Orthorhombic GaAl3N3P from first principles

The starting structure is that of AlN (F-43m), with 1/4 of the Al replaced by Ga and 1/4 of the N replaced by P in one ordered arrangement.

Method
Structure relaxed by r2SCAN in the program VASP. Relaxed separately: PBEsol (VASP) and the machine-learned potential PET-OMat-S.

Computing times, on virtual CPUs of a shared AMD EPYC server
Method | k-points | One run
r2SCAN (VASP) | 12×7×7 | 7.1 min on 1 CPU
PBEsol (VASP) | 12×7×7 | 2.5 min on 1 CPU
rSCAN (VASP) | 12×7×7 | 9.2 min on 1 CPU
OFR2 (VASP) | 12×7×7 | 4.2 min on 1 CPU
HSE06 (VASP) | 12×6×6 | 21 min on 16 CPUs
PET-OMat-S | n/a | under 1 s on 1 CPU
One run is the wall time to compute the 8-atom cell from scratch, at fixed geometry with those k-points, plus any analysis of its bands, orbitals and charges, which differs between methods. HSE06 (VASP) takes its exact exchange from every second k-point along each axis.

The formation energy's elemental references include orthorhombic P.

Structure
The crystal is orthorhombic, Amm2 (No. 38), with a = 3.296 Å, b = 6.697 Å, c = 9.231 Å. Its sites are N 4d (0, 0.243, 0.129), 2b (1/2, 0, 0.871); Al 2a (0, 0, 0.999), 4e (1/2, 0.275, 0.237); P 2b (1/2, 0, 0.372); Ga 2a (0, 0, 0.525). Ga has 2 N at 1.97 and 2 P at 2.17 Å.

Stability
At 0 K, PET-OMat-S finds no imaginary vibration in a supercell of 16 atoms.

Properties
Property | Method and value
Formation energy (eV/atom) | r2SCAN gives −0.971, PBEsol gives −0.853, PET-OMat-S gives −0.809
Volume per atom (Å³) | r2SCAN gives 12.73, PBEsol gives 12.74, PET-OMat-S gives 13.01
Bulk modulus (GPa) | PET-OMat-S gives 138

It has no band gap in r2SCAN.